Relaxed structures: CuFeV2O7

Biaxial strain was applied to CuFeV2O7 in the (010) plane. Positive strain is tensile. Indices refer to the conventional cell of the ordered crystal (C2). The atoms and the rest of the lattice relaxed, so that the only stress is the imposed one.

CuFeV2O7 (C2), +0.8% biaxial strain in the (010) plane, spin-polarized, relaxed in PBEsol (VASP):
{"group": "C2", "cell": {"a": 6.407, "b": 8.243, "c": 5.06, "beta": 104.37}, "sites": [["Cu", "2a", 0, 0.8066, 0], ["Fe", "2a", 0, 0.1698, 0], ["O", "2b", 0, 0.5582, 0.5], ["O", "4c", 0.0742, 0.9878, 0.2801], ["O", "4c", 0.1736, 0.3261, 0.2456], ["O", "4c", 0.2382, 0.6615, 0.1625], ["V", "4c", 0.2353, 0.5072, 0.3983]]}

CuFeV2O7 (C2), +1.6% biaxial strain in the (010) plane, spin-polarized, relaxed in PBEsol (VASP):
{"group": "C2", "cell": {"a": 6.458, "b": 8.159, "c": 5.1, "beta": 104.37}, "sites": [["Cu", "2a", 0, 0.8059, 0], ["Fe", "2a", 0, 0.1684, 0], ["O", "2b", 0, 0.56, 0.5], ["O", "4c", 0.0765, 0.9872, 0.2816], ["O", "4c", 0.1727, 0.3259, 0.2463], ["O", "4c", 0.24, 0.6618, 0.164], ["V", "4c", 0.2339, 0.508, 0.4002]]}

CuFeV2O7 (C2), +2.4% biaxial strain in the (010) plane, spin-polarized, relaxed in PBEsol (VASP):
{"group": "C2", "cell": {"a": 6.509, "b": 8.075, "c": 5.14, "beta": 104.37}, "sites": [["Cu", "2a", 0, 0.8046, 0], ["Fe", "2a", 0, 0.1671, 0], ["O", "2b", 0, 0.5621, 0.5], ["O", "4c", 0.079, 0.9865, 0.2827], ["O", "4c", 0.1717, 0.3256, 0.2471], ["O", "4c", 0.2421, 0.6622, 0.1659], ["V", "4c", 0.2325, 0.5087, 0.4022]]}

CuFeV2O7 (C2), +2.4% biaxial strain in the (010) plane, other dimensions held, spin-polarized, relaxed in PBEsol (VASP):
{"group": "C2", "cell": {"a": 6.509, "b": 8.326, "c": 5.14, "beta": 104.37}, "sites": [["Cu", "2a", 0, 0.8067, 0], ["Fe", "2a", 0, 0.1693, 0], ["O", "2b", 0, 0.5532, 0.5], ["O", "4c", 0.0795, 0.9898, 0.2819], ["O", "4c", 0.1748, 0.3287, 0.2402], ["O", "4c", 0.2389, 0.6602, 0.1681], ["V", "4c", 0.233, 0.5067, 0.3987]]}
